Relaxed structures: RbKMg2F6

In RbKMg2F6, every K atom was replaced by Na, Cs or Tl. Each began in the structure of RbKMg2F6, and the atoms and the lattice relaxed within its symmetry.

RbTlMg2F6 (P4/mmm), held on the lattice of RbKMg2F6, relaxed in PBEsol (VASP):
{"group": "P4/mmm", "cell": {"a": 4.02, "c": 8.04}, "sites": [["F", "1c", 0.5, 0.5, 0], ["F", "1d", 0.5, 0.5, 0.5], ["F", "4i", 0, 0.5, 0.2524], ["Mg", "2h", 0.5, 0.5, 0.2501], ["Rb", "1b", 0, 0, 0.5], ["Tl", "1a", 0, 0, 0]]}
